Magnetic moments of Ba2YFe4O8 (Cmmm)

The starting structure is that of Ba2YCu4O8 (Cmmm), with Cu replaced by Fe.

VASP relaxed the atoms and the lattice in PBE+U, with PBE PAW potentials (O, Fe_pv, Y_sv, Ba_sv_GW), a 520 eV cutoff, Gaussian smearing of 0.05 eV, U = 5.3 eV on Fe d and 6×6×6 k-points along the computed cell's own vectors. r2SCAN was run once at that geometry, with no U, from the same starting spins. The spins are collinear and spin–orbit coupling is left out, so no moment has an orbital part. An atom's moment is the part within a sphere round it, so the atoms' moments needn't add up to the cell's. In a test, such moments on V to Ni lay typically 0.2 to 0.4 μB from measured ordered moments. In a test, a search of spin orders like the one below ended with antiparallel spins for three in four known antiferromagnets, and with parallel ones for seven in eight ferromagnets.

Computing times, on virtual CPUs of a shared server
Method | k-points | Work | Runs | Total CPU time
PBE+U (VASP) | 6×6×6 | 1 cell of 15 atoms, relaxed | 9 | 7.4 h
r2SCAN (VASP) | 6×6×6 | 1 cell of 15 atoms, fixed geometry | 1 | 1.8 h
A total includes any relaxation, mostly from another method's geometry, and further runs for band edges, spin states, other properties or references, whose cells and meshes can differ.

A machine-learned potential finds that the relaxed structure, once disturbed, distorts and gains about 9 meV per atom or more. The PBE+U formation energy is against the pure elements, each relaxed by the same method but with no U on Fe. It includes the fitted corrections of Wang et al. (2021) that the Materials Project uses: −0.687 eV for each O and −2.256 eV for each Fe. In a test on known compounds, such values lay typically 0.05 eV per atom from measured enthalpies, and over 0.18 in one case of ten. It doesn't show whether the crystal is stable against other compounds.

The crystal is orthorhombic, Cmmm (No. 65), with a = 4.039 Å, b = 27.320 Å, c = 3.937 Å. These and the sites are of the conventional cell, and the computed one has 15 atoms.

Element | Site | Position | Spin moment in PBE+U (μB) | Spin moment in r2SCAN (μB)
O | 4i | 0, 0.1385, 0 | 0.04 | 0.02
O | 4i | 0, 0.4483, 0 | 0.13 | 0.18
O | 4j | 0, 0.0513, 1/2 | 0.14 | 0.20
O | 4i | 0, 0.2860, 0 | −0.12 | −0.21
Fe | 4i | 0, 0.0634, 0 | 4.04 | 3.88
Fe | 4i | 0, 0.2113, 0 | −3.70 | −3.58
Y | 2c | 0, 1/2, 1/2 | −0.02 | −0.03
Ba | 4j | 0, 0.3629, 1/2 | 0.00 | 0.00

Net spin moment of the 15-atom cell: PBE+U gives 1.00 μB, r2SCAN gives 0.99 μB
Formation energy: PBE+U gives −2.330 eV/atom
Volume: PBE+U gives 14.48 Å³ per atom

In PBE+U the state given has antiparallel spins that don't cancel, and a gap at the computed k-points. Its spins started with sizes of 5 μB on Fe. The crystal was first relaxed from a start with parallel spins, and two other patterns of signs were then tried at that geometry. The lower lay 38 meV per atom of Fe below the first state, so it was relaxed in its turn and is the one given. The first had parallel spins, with a net moment of 17.00 μB for this cell. An order that wasn't tried may lie lower. The relaxation kept the symmetry of the atoms and their starting spins. Any distortions of under 0.02 Å were then averaged out.